Relaxed structures: BaGa2Se4

In BaGa2Se4, a fraction x of the Ga atoms was replaced by Al. Every composition used one cell of 14 atoms with 4 of these sites, and the atoms and the lattice relaxed.

BaGa2Se4 (Cccm), relaxed in PBEsol (GPAW):
{"group": "Cccm", "cell": {"a": 6.263, "b": 11.215, "c": 11.289}, "sites": [["Ba", "4a", 0, 0, 0.25], ["Ga", "8l", 0.0009, 0.258, 0.5], ["Se", "8k", 0.25, 0.25, 0.3344], ["Se", "8l", 0.238, 0.0841, 0]]}

BaGa2Se4 (Cccm), relaxed in r2SCAN+D3(BJ) (VASP):
{"group": "Cccm", "cell": {"a": 6.269, "b": 11.289, "c": 11.357}, "sites": [["Ba", "4a", 0, 0, 0.25], ["Ga", "8l", 0.001, 0.2572, 0.5], ["Se", "8k", 0.25, 0.25, 0.3373], ["Se", "8l", 0.2402, 0.0871, 0]]}

Ba2AlGa3Se8 (Pm), relaxed in PBEsol (GPAW):
{"group": "Pm", "cell": {"a": 6.241, "b": 11.295, "c": 6.42, "beta": 119.01}, "sites": [["Al", "1a", 0.2592, 0, 0.5169], ["Ba", "2c", 0.9983, 0.2498, 0.9984], ["Ga", "1a", 0.7455, 0, 0.4859], ["Ga", "1b", 0.2567, 0.5, 0.5143], ["Ga", "1b", 0.7391, 0.5, 0.4826], ["Se", "1a", 0.3238, 0, 0.1727], ["Se", "1a", 0.6756, 0, 0.8313], ["Se", "1b", 0.1518, 0.5, 0.8304], ["Se", "1b", 0.8441, 0.5, 0.1665], ["Se", "2c", 0.006, 0.1646, 0.5027], ["Se", "2c", 0.4978, 0.3343, 0.4986]]}

BaAlGaSe4 (Ama2), relaxed in PBEsol (GPAW):
{"group": "Ama2", "cell": {"a": 11.302, "b": 11.24, "c": 6.22}, "sites": [["Al", "4b", 0.25, 0.2409, 0.4994], ["Ba", "4a", 0, 0, 0.9982], ["Ga", "4b", 0.25, 0.2561, 0.0012], ["Se", "4b", 0.25, 0.0834, 0.7587], ["Se", "4b", 0.25, 0.413, 0.736], ["Se", "8c", 0.0853, 0.2479, 0.2532]]}

BaAlGaSe4 (Ama2), relaxed in r2SCAN+D3(BJ) (VASP):
{"group": "Ama2", "cell": {"a": 11.388, "b": 11.33, "c": 6.221}, "sites": [["Al", "4b", 0.25, 0.2414, 0.4995], ["Ba", "4a", 0, 0, 0.9983], ["Ga", "4b", 0.25, 0.2557, 0.0012], ["Se", "4b", 0.25, 0.0863, 0.7575], ["Se", "4b", 0.25, 0.41, 0.7378], ["Se", "8c", 0.0883, 0.2479, 0.2529]]}

Ba2Al3GaSe8 (Pm), relaxed in PBEsol (GPAW):
{"group": "Pm", "cell": {"a": 6.201, "b": 11.307, "c": 6.42, "beta": 118.8}, "sites": [["Al", "1a", 0.2562, 0, 0.5162], ["Al", "1a", 0.7431, 0, 0.4869], ["Al", "1b", 0.7424, 0.5, 0.4836], ["Ba", "2c", 0.9998, 0.2499, 0.0015], ["Ga", "1b", 0.2591, 0.5, 0.5135], ["Se", "1a", 0.3254, 0, 0.1747], ["Se", "1a", 0.6739, 0, 0.8285], ["Se", "1b", 0.1508, 0.5, 0.8277], ["Se", "1b", 0.8441, 0.5, 0.1682], ["Se", "2c", 0.5031, 0.3353, 0.4972], ["Se", "2c", 0.9995, 0.1635, 0.5016]]}

BaAl2Se4 (Cccm), relaxed in r2SCAN (VASP):
{"group": "Cccm", "cell": {"a": 6.207, "b": 11.463, "c": 11.502}, "sites": [["Al", "8l", 0.0007, 0.2569, 0.5], ["Ba", "4a", 0, 0, 0.25], ["Se", "8k", 0.25, 0.25, 0.3407], ["Se", "8l", 0.2393, 0.0908, 0]]}

BaAl2Se4 (Cccm), relaxed in PBEsol (GPAW):
{"group": "Cccm", "cell": {"a": 6.183, "b": 11.262, "c": 11.315}, "sites": [["Al", "8l", 0.0008, 0.2572, 0.5], ["Ba", "4a", 0, 0, 0.25], ["Se", "8k", 0.25, 0.25, 0.3365], ["Se", "8l", 0.2391, 0.0865, 0]]}

BaAl2Se4 (Cccm), relaxed in r2SCAN+D3(BJ) (VASP):
{"group": "Cccm", "cell": {"a": 6.178, "b": 11.352, "c": 11.392}, "sites": [["Al", "8l", 0.0007, 0.2567, 0.5], ["Ba", "4a", 0, 0, 0.25], ["Se", "8k", 0.25, 0.25, 0.3392], ["Se", "8l", 0.2405, 0.0892, 0]]}
